Relaxed structures: Na2PdC2

Hydrostatic pressure was applied to Na2PdC2. The atoms and the lattice relaxed at each pressure.

Na2PdC2 (P-3m1), relaxed in BLYP (VASP):
{"group": "P-3m1", "cell": {"a": 4.563, "c": 5.317}, "sites": [["C", "2c", 0, 0, 0.3811], ["Na", "2d", "1/3", "2/3", 0.724], ["Pd", "1a", 0, 0, 0]]}

Na2PdC2 (P-3m1), relaxed in rSCAN (GPAW):
{"group": "P-3m1", "cell": {"a": 4.44, "c": 5.238}, "sites": [["C", "2c", 0, 0, 0.3798], ["Na", "2d", "1/3", "2/3", 0.7188], ["Pd", "1a", 0, 0, 0]]}

Na2PdC2 (P-3m1), at 2.5 GPa, relaxed in r2SCAN (VASP):
{"group": "P-3m1", "cell": {"a": 4.309, "c": 5.226}, "sites": [["C", "2c", 0, 0, 0.3796], ["Na", "2d", "1/3", "2/3", 0.7162], ["Pd", "1a", 0, 0, 0]]}

Na2PdC2 (P-3m1), at 2.5 GPa, relaxed in PBEsol (GPAW):
{"group": "P-3m1", "cell": {"a": 4.313, "c": 5.197}, "sites": [["C", "2c", 0, 0, 0.3783], ["Na", "2d", "1/3", "2/3", 0.7167], ["Pd", "1a", 0, 0, 0]]}

Na2PdC2 (P-3m1), at 2.5 GPa, relaxed in BLYP (VASP):
{"group": "P-3m1", "cell": {"a": 4.411, "c": 5.294}, "sites": [["C", "2c", 0, 0, 0.381], ["Na", "2d", "1/3", "2/3", 0.7201], ["Pd", "1a", 0, 0, 0]]}

Na2PdC2 (P-3m1), at 2.5 GPa, relaxed in rSCAN (GPAW):
{"group": "P-3m1", "cell": {"a": 4.313, "c": 5.219}, "sites": [["C", "2c", 0, 0, 0.3798], ["Na", "2d", "1/3", "2/3", 0.7163], ["Pd", "1a", 0, 0, 0]]}

Na2PdC2 (P-3m1), at 5 GPa, relaxed in r2SCAN (VASP):
{"group": "P-3m1", "cell": {"a": 4.213, "c": 5.21}, "sites": [["C", "2c", 0, 0, 0.3796], ["Na", "2d", "1/3", "2/3", 0.7142], ["Pd", "1a", 0, 0, 0]]}

Na2PdC2 (P-3m1), at 5 GPa, relaxed in PBEsol (GPAW):
{"group": "P-3m1", "cell": {"a": 4.214, "c": 5.182}, "sites": [["C", "2c", 0, 0, 0.3783], ["Na", "2d", "1/3", "2/3", 0.7145], ["Pd", "1a", 0, 0, 0]]}

Na2PdC2 (P-3m1), at 5 GPa, relaxed in BLYP (VASP):
{"group": "P-3m1", "cell": {"a": 4.3, "c": 5.276}, "sites": [["C", "2c", 0, 0, 0.3809], ["Na", "2d", "1/3", "2/3", 0.7176], ["Pd", "1a", 0, 0, 0]]}

Na2PdC2 (P-3m1), at 5 GPa, relaxed in rSCAN (GPAW):
{"group": "P-3m1", "cell": {"a": 4.215, "c": 5.204}, "sites": [["C", "2c", 0, 0, 0.3797], ["Na", "2d", "1/3", "2/3", 0.7146], ["Pd", "1a", 0, 0, 0]]}

Na2PdC2 (P-3m1), at 10 GPa, relaxed in r2SCAN (VASP):
{"group": "P-3m1", "cell": {"a": 4.07, "c": 5.183}, "sites": [["C", "2c", 0, 0, 0.3795], ["Na", "2d", "1/3", "2/3", 0.7112], ["Pd", "1a", 0, 0, 0]]}

Na2PdC2 (P-3m1), at 10 GPa, relaxed in PBEsol (GPAW):
{"group": "P-3m1", "cell": {"a": 4.066, "c": 5.156}, "sites": [["C", "2c", 0, 0, 0.3783], ["Na", "2d", "1/3", "2/3", 0.7115], ["Pd", "1a", 0, 0, 0]]}

Na2PdC2 (P-3m1), at 10 GPa, relaxed in BLYP (VASP):
{"group": "P-3m1", "cell": {"a": 4.138, "c": 5.244}, "sites": [["C", "2c", 0, 0, 0.3808], ["Na", "2d", "1/3", "2/3", 0.7142], ["Pd", "1a", 0, 0, 0]]}

Na2PdC2 (P-3m1), at 10 GPa, relaxed in rSCAN (GPAW):
{"group": "P-3m1", "cell": {"a": 4.071, "c": 5.177}, "sites": [["C", "2c", 0, 0, 0.3797], ["Na", "2d", "1/3", "2/3", 0.7124], ["Pd", "1a", 0, 0, 0]]}
